Relaxed structures from a DFT study of Ni on Sn's site in SnO2 (P42/mnm); neutral

They can include metastable forms, forms that only their symmetry keeps from distorting, and reference structures, such as a clean host or a free molecule. Many lattices were held, and may come from another functional.

A supercell with the defect (1 Ni, 48 O and 23 Sn atoms), relaxed in r2SCAN:
72
Lattice="9.5296 0 0 0 9.5296 0 0 0 9.6208" pbc="T T T"
Ni 0 0 0
Sn 4.765 0 0
O 1.373 1.372 0
O 6.198 1.471 0
O 3.271 3.271 0
O 8.058 3.332 0
Sn 0 4.765 0
Sn 4.765 4.765 0
O 1.471 6.198 0
O 6.259 6.259 0
O 3.332 8.058 0
O 8.157 8.157 0
O 8.652 0.878 1.486
O 0.879 8.651 1.486
O 3.83 0.916 1.603
Sn 2.339 2.339 1.593
Sn 7.173 2.357 1.582
O 0.916 3.83 1.603
O 5.697 3.833 1.596
O 3.833 5.696 1.595
O 8.614 5.7 1.603
Sn 2.357 7.173 1.581
Sn 7.191 7.191 1.593
O 5.7 8.614 1.603
Sn 0 0 3.166
Sn 4.765 0 3.203
O 6.256 1.433 3.193
O 1.451 1.452 3.22
O 3.301 3.3 3.188
O 8.096 3.274 3.194
Sn 0 4.765 3.203
Sn 4.765 4.765 3.196
O 6.229 6.229 3.188
O 1.434 6.255 3.193
O 3.275 8.096 3.193
O 8.077 8.079 3.22
O 3.86 0.94 4.81
O 8.613 0.917 4.811
Sn 2.395 2.395 4.81
Sn 7.158 2.371 4.811
O 5.695 3.835 4.811
O 0.94 3.859 4.811
O 3.835 5.695 4.81
O 8.59 5.67 4.81
Sn 7.135 7.135 4.811
Sn 2.371 7.158 4.81
O 0.917 8.613 4.81
O 5.67 8.59 4.811
Sn 4.765 0 6.418
O 6.255 1.433 6.428
O 1.453 1.451 6.401
O 3.3 3.301 6.432
O 8.096 3.275 6.428
Sn 0 4.765 6.418
Sn 4.765 4.765 6.425
O 6.229 6.229 6.433
O 1.433 6.255 6.427
O 3.274 8.096 6.427
O 8.079 8.077 6.401
Sn 0 0.001 6.455
O 3.83 0.916 8.018
Sn 2.339 2.339 8.028
Sn 7.173 2.357 8.039
O 0.916 3.83 8.018
O 5.696 3.833 8.025
O 3.833 5.697 8.025
O 8.614 5.699 8.018
Sn 2.357 7.173 8.039
Sn 7.191 7.191 8.028
O 5.7 8.614 8.018
O 8.651 0.879 8.135
O 0.878 8.652 8.135

A supercell with the defect (1 Ni, 128 O and 63 Sn atoms), relaxed in r2SCAN:
192
Lattice="-9.5296 -9.5296 0 9.5296 -9.5296 0 0 -9.5296 12.8278" pbc="T T T"
O -1.474 -15.721 0
Sn -0.001 -14.289 0
O -3.305 -12.835 0
O 1.457 -12.834 0
O -6.192 -11.003 0
O -1.456 -10.985 0
O 3.304 -10.986 0
Sn -4.76 -9.53 0
Sn 0 -9.53 0
Sn 4.76 -9.529 0
O -8.157 -8.157 0
O -3.304 -8.074 0
O 1.456 -8.074 0
O 6.192 -8.056 0
O -6.256 -6.255 0
O -1.457 -6.225 0
O 3.305 -6.224 0
Sn -4.765 -4.765 0
Sn 0.001 -4.77 0
Sn 4.765 -4.765 0
O -3.274 -3.274 0
O 1.474 -3.338 0
O -1.373 -1.372 0
Ni 0 0 0
O -0.882 -18.178 1.473
O -8.648 -10.411 1.473
Sn -2.361 -16.698 1.578
Sn 2.341 -16.718 1.59
O -3.833 -15.227 1.603
O 0.921 -15.224 1.597
O -5.697 -13.362 1.603
O -0.919 -13.363 1.607
O 3.841 -13.37 1.594
Sn -7.168 -11.891 1.579
Sn -2.381 -11.911 1.605
Sn 2.38 -11.91 1.604
Sn 7.188 -11.871 1.59
O 0.924 -10.453 1.609
O 5.695 -10.45 1.597
O -3.834 -10.449 1.607
O -5.694 -8.609 1.597
O -0.923 -8.605 1.609
O 3.834 -8.61 1.607
Sn -2.38 -7.149 1.604
Sn 2.381 -7.148 1.605
O -3.84 -5.689 1.594
O 0.919 -5.696 1.607
O -0.921 -3.835 1.597
Sn 0 -19.059 3.136
O -3.277 -17.626 3.186
O 1.45 -17.609 3.208
O -1.433 -15.782 3.186
O 3.3 -15.759 3.187
Sn -4.765 -14.294 3.196
Sn 0.004 -14.297 3.204
Sn 4.765 -14.295 3.203
O -8.096 -12.807 3.186
O -3.306 -12.836 3.208
O 1.46 -12.838 3.209
O 6.23 -12.83 3.187
O -6.253 -10.962 3.186
O -1.456 -10.985 3.212
O 3.308 -10.989 3.209
O 8.079 -10.98 3.208
Sn -4.768 -9.525 3.204
Sn 0 -9.529 3.219
Sn 4.768 -9.534 3.204
O -3.308 -8.07 3.209
O 1.456 -8.074 3.212
O -1.46 -6.221 3.209
O 3.306 -6.223 3.208
Sn -0.004 -4.762 3.204
O 0.92 -19.98 4.772
O -0.92 -18.139 4.772
O 3.842 -18.13 4.81
Sn -2.376 -16.683 4.798
Sn 2.388 -16.671 4.803
O -3.836 -15.224 4.801
O 0.928 -15.217 4.81
O 5.689 -15.219 4.811
O -5.694 -13.365 4.801
O -0.929 -13.377 4.807
O 3.841 -13.37 4.811
O 8.601 -13.372 4.81
Sn -7.153 -11.905 4.798
Sn -2.381 -11.911 4.813
Sn 2.382 -11.911 4.816
Sn 7.141 -11.918 4.803
O -3.848 -10.459 4.807
O 0.924 -10.454 4.827
O 5.687 -10.458 4.81
O -0.924 -8.605 4.827
O 3.848 -8.6 4.807
Sn -2.382 -7.148 4.816
Sn 2.382 -7.148 4.813
O 0.929 -5.682 4.807
O -1.459 -20.518 6.405
Sn 0 -19.059 6.384
O -3.304 -17.605 6.406
O 1.459 -17.6 6.405
O -1.454 -15.755 6.406
O -6.221 -15.75 6.413
O 3.309 -15.75 6.415
Sn -4.765 -14.294 6.407
Sn 0 -14.294 6.414
Sn 4.765 -14.294 6.42
O -8.075 -12.833 6.406
O -3.309 -12.839 6.413
O 1.454 -12.833 6.422
O 6.221 -12.839 6.415
O -6.226 -10.983 6.406
O -1.459 -10.989 6.422
O 3.304 -10.984 6.422
Sn -4.765 -9.53 6.414
Sn 0 -9.529 6.444
Sn 4.765 -9.53 6.414
O -3.303 -8.076 6.422
O 1.459 -8.07 6.422
O -1.454 -6.226 6.422
Sn 0 -4.765 6.414
O -0.929 -22.907 8.021
Sn -2.382 -21.441 8.015
Sn 2.382 -21.441 8.012
O -3.848 -19.989 8.021
O 0.924 -19.983 8.001
O -5.687 -18.13 8.018
O -0.924 -18.135 8.001
O 3.848 -18.13 8.021
Sn -7.141 -16.671 8.025
Sn -2.382 -16.678 8.012
Sn 2.381 -16.678 8.015
Sn 7.153 -16.683 8.029
O -8.601 -15.217 8.018
O -3.841 -15.219 8.017
O 0.929 -15.212 8.021
O 5.694 -15.224 8.027
O -5.689 -13.37 8.017
O -0.928 -13.372 8.018
O 3.836 -13.365 8.027
Sn -2.388 -11.918 8.025
Sn 2.376 -11.905 8.029
O -3.842 -10.458 8.018
O 0.92 -10.45 8.055
O -0.92 -8.609 8.055
Sn 0.004 -23.827 9.624
O -3.306 -22.366 9.62
O 1.46 -22.368 9.619
O -1.456 -20.515 9.616
O 3.308 -20.519 9.619
Sn -4.768 -19.055 9.624
Sn 0 -19.059 9.609
Sn 4.768 -19.063 9.624
O -8.079 -17.609 9.62
O -3.308 -17.599 9.619
O 1.456 -17.603 9.616
O 6.253 -17.626 9.642
O -6.23 -15.759 9.64
O -1.46 -15.75 9.619
O 3.306 -15.753 9.62
O 8.096 -15.782 9.642
Sn -4.765 -14.294 9.625
Sn -0.004 -14.291 9.624
Sn 4.765 -14.294 9.632
O -3.3 -12.83 9.64
O 1.433 -12.807 9.642
O -1.45 -10.98 9.62
O 3.277 -10.962 9.642
Sn 0 -9.53 9.692
O 0.921 -24.754 11.23
O -0.919 -22.892 11.221
O 3.84 -22.899 11.234
Sn -2.381 -21.44 11.223
Sn 2.38 -21.439 11.223
O -3.834 -19.979 11.221
O 0.923 -19.983 11.219
O 5.694 -19.98 11.23
O -5.695 -18.138 11.23
O -0.924 -18.135 11.219
O 3.834 -18.139 11.221
Sn -7.188 -16.718 11.237
Sn -2.38 -16.679 11.223
Sn 2.381 -16.678 11.223
Sn 7.168 -16.698 11.249
O -3.841 -15.219 11.234
O 0.919 -15.226 11.221
O 5.697 -15.227 11.224
O -0.921 -13.364 11.23
O 3.833 -13.362 11.224
Sn -2.341 -11.871 11.237
Sn 2.361 -11.891 11.249
O 8.648 -18.177 11.355
O 0.882 -10.411 11.355

A supercell with the defect (1 Ni, 48 O and 23 Sn atoms), relaxed in HSE06:
72
Lattice="9.5124 0 0 0 9.5124 0 0 0 9.5805" pbc="T T T"
Ni 0 0 0
Sn 4.756 0 0
O 1.365 1.365 0
O 6.189 1.468 0
O 3.261 3.261 0
O 8.044 3.323 0
Sn 0 4.756 0
Sn 4.756 4.756 0
O 1.468 6.189 0
O 6.251 6.252 0
O 3.323 8.044 0
O 8.147 8.148 0
O 8.64 0.873 1.474
O 0.873 8.639 1.474
O 3.822 0.912 1.596
Sn 2.333 2.333 1.586
Sn 7.16 2.352 1.575
O 0.911 3.822 1.596
O 5.685 3.828 1.588
O 3.828 5.684 1.588
O 8.601 5.69 1.596
Sn 2.353 7.16 1.575
Sn 7.179 7.179 1.586
O 5.69 8.601 1.596
Sn 0 0 3.152
Sn 4.756 0 3.189
O 1.448 1.45 3.206
O 6.244 1.433 3.179
O 3.293 3.293 3.175
O 8.08 3.268 3.179
Sn 0 4.756 3.189
Sn 4.756 4.756 3.183
O 1.433 6.244 3.179
O 6.219 6.219 3.176
O 3.268 8.08 3.179
O 8.063 8.064 3.206
O 3.852 0.935 4.79
O 8.598 0.915 4.791
Sn 2.39 2.39 4.79
Sn 7.145 2.367 4.79
O 5.684 3.829 4.79
O 0.935 3.852 4.791
O 3.829 5.684 4.79
O 8.577 5.661 4.79
Sn 2.367 7.145 4.79
Sn 7.122 7.122 4.79
O 0.915 8.598 4.79
O 5.661 8.577 4.791
Sn 0 0 6.429
Sn 4.756 0 6.391
O 1.45 1.448 6.375
O 6.244 1.433 6.401
O 3.293 3.293 6.405
O 8.08 3.268 6.401
Sn 0 4.756 6.391
Sn 4.756 4.756 6.398
O 1.433 6.244 6.401
O 6.219 6.219 6.405
O 3.268 8.08 6.401
O 8.064 8.063 6.375
O 3.822 0.911 7.985
Sn 2.333 2.333 7.994
Sn 7.16 2.353 8.006
O 0.912 3.822 7.985
O 5.684 3.828 7.993
O 3.828 5.685 7.992
O 8.601 5.69 7.985
Sn 2.353 7.16 8.005
Sn 7.179 7.179 7.994
O 5.69 8.601 7.985
O 8.64 0.873 8.106
O 0.873 8.64 8.107

A supercell with the defect (1 Ni, 48 O and 23 Sn atoms), relaxed in PBEsol:
72
Lattice="9.5435 0 0 0 9.5435 0 0 0 9.6478" pbc="T T T"
Ni 0 0 0
Sn 4.772 0 0
O 1.371 1.371 0
O 6.206 1.477 0
O 3.27 3.27 0
O 8.066 3.337 0
Sn 0 4.772 0
Sn 4.772 4.772 0
O 1.477 6.206 0
O 6.273 6.273 0
O 3.337 8.066 0
O 8.173 8.173 0
O 8.67 0.874 1.483
O 0.874 8.669 1.484
O 3.837 0.915 1.607
Sn 2.338 2.338 1.597
Sn 7.186 2.357 1.586
O 0.915 3.838 1.607
O 5.704 3.839 1.599
O 3.84 5.704 1.599
O 8.629 5.706 1.607
Sn 2.358 7.186 1.585
Sn 7.205 7.205 1.597
O 5.706 8.628 1.607
Sn 0 0 3.174
Sn 4.772 0 3.212
O 6.27 1.434 3.202
O 1.454 1.457 3.232
O 3.303 3.303 3.194
O 8.11 3.273 3.202
Sn 0 4.771 3.212
Sn 4.772 4.772 3.204
O 6.24 6.24 3.194
O 1.435 6.269 3.201
O 3.274 8.109 3.201
O 8.086 8.089 3.232
O 3.871 0.943 4.823
O 8.628 0.916 4.825
Sn 2.401 2.401 4.824
Sn 7.17 2.374 4.824
O 5.702 3.842 4.824
O 0.943 3.871 4.824
O 3.842 5.702 4.824
O 8.601 5.672 4.823
Sn 7.142 7.142 4.824
Sn 2.374 7.17 4.824
O 0.916 8.628 4.823
O 5.672 8.601 4.824
Sn 4.771 0 6.436
O 6.269 1.435 6.446
O 1.457 1.454 6.416
O 8.109 3.274 6.446
Sn 0 4.772 6.436
Sn 4.772 4.772 6.444
O 1.434 6.27 6.446
O 3.273 8.11 6.446
O 8.089 8.086 6.416
Sn 0 0 6.474
O 3.303 3.303 6.453
O 6.24 6.24 6.453
O 3.838 0.915 8.041
O 0.915 3.837 8.04
O 5.704 3.84 8.049
O 3.839 5.704 8.049
O 8.628 5.706 8.041
O 5.706 8.629 8.04
Sn 2.338 2.338 8.051
Sn 7.186 2.358 8.063
Sn 2.357 7.186 8.062
Sn 7.205 7.205 8.051
O 8.669 0.874 8.164
O 0.874 8.67 8.165
